Relaxed structures: Re2S2TeSe

In Re2S2TeSe, every Re atom was replaced by Hf or W. Each began in the structure of Re2S2TeSe, and the atoms and the lattice relaxed within its symmetry.

Re2S2TeSe (Imm2), relaxed in r2SCAN (VASP):
{"group": "Imm2", "cell": {"a": 6.937, "b": 7.15, "c": 9.853}, "sites": [["Re", "4c", 0.2032, 0.5, 0.098], ["Re", "4d", 0, 0.3049, 0.8981], ["S", "4c", 0.2347, 0, 0.3638], ["S", "4d", 0, 0.2443, 0.1291], ["Se", "4d", 0, 0.2315, 0.6324], ["Te", "4c", 0.2498, 0, 0.8785]]}

Re2S2TeSe (Imm2), relaxed in PBEsol (VASP):
{"group": "Imm2", "cell": {"a": 6.869, "b": 7.088, "c": 9.742}, "sites": [["Re", "4c", 0.2038, 0, 0.9018], ["Re", "4d", 0, 0.1955, 0.1024], ["S", "4c", 0.2317, 0.5, 0.6382], ["S", "4d", 0, 0.2585, 0.8692], ["Se", "4d", 0, 0.268, 0.3684], ["Te", "4c", 0.2484, 0, 0.62]]}

Hf2S2TeSe (Imm2), relaxed in PBEsol (VASP):
{"group": "Imm2", "cell": {"a": 7.472, "b": 7.631, "c": 10.488}, "sites": [["Hf", "4c", 0.2442, 0, 0.1177], ["Hf", "4d", 0, 0.2347, 0.8746], ["S", "4c", 0.2374, 0, 0.8769], ["S", "4d", 0, 0.2299, 0.1167], ["Se", "4d", 0, 0.2564, 0.6231], ["Te", "4c", 0.2298, 0, 0.3909]]}

W2S2TeSe (Imm2), relaxed in PBEsol (VASP):
{"group": "Imm2", "cell": {"a": 6.827, "b": 7.177, "c": 10.007}, "sites": [["S", "4c", 0.2186, 0.5, 0.6352], ["S", "4d", 0, 0.2479, 0.8707], ["Se", "4d", 0, 0.2553, 0.3639], ["Te", "4c", 0.2485, 0, 0.6232], ["W", "4c", 0.2202, 0, 0.9033], ["W", "4d", 0, 0.1875, 0.1037]]}

Hf2S2TeSe (Imm2), held on the lattice of Re2S2TeSe, relaxed in r2SCAN (VASP):
{"group": "Imm2", "cell": {"a": 6.937, "b": 7.149, "c": 9.854}, "sites": [["Hf", "4c", 0.2464, 0, 0.1177], ["Hf", "4d", 0, 0.2335, 0.8731], ["S", "4c", 0.2376, 0.5, 0.3671], ["S", "4d", 0, 0.2496, 0.1272], ["Se", "4d", 0, 0.2376, 0.6164], ["Te", "4c", 0.2194, 0, 0.3984]]}

Hf2S2TeSe (Imm2), held on the lattice of Re2S2TeSe, relaxed in PBEsol (VASP):
{"group": "Imm2", "cell": {"a": 6.869, "b": 7.088, "c": 9.742}, "sites": [["Hf", "4c", 0.246, 0, 0.1174], ["Hf", "4d", 0, 0.231, 0.873], ["S", "4c", 0.2324, 0.5, 0.3647], ["S", "4d", 0, 0.2535, 0.1293], ["Se", "4d", 0, 0.2342, 0.6142], ["Te", "4c", 0.2176, 0, 0.4014]]}
